Relaxed structures: NbCo2

One point defect at a time was put into NbCo2: Co vacancy; Nb-on-Co antisite; Nb vacancy. The perfect cell has 24 atoms. Its lattice was held, and the atoms relaxed.

A neutral Nb-on-Co antisite in NbCo2 (Fd-3m), 24-atom cell, relaxed in PBEsol (VASP):
{"group": "R-3m", "cell": {"a": 9.385, "c": 11.494}, "sites": [["Co", "9e", 0, 0.5, 0], ["Co", "18g", 0, 0.2489, 0.5], ["Co", "18h", 0.0853, 0.1705, 0.1686], ["Nb", "3a", 0, 0, 0], ["Nb", "6c", 0, 0, 0.3774], ["Nb", "18h", 0.0139, 0.507, 0.375]]}
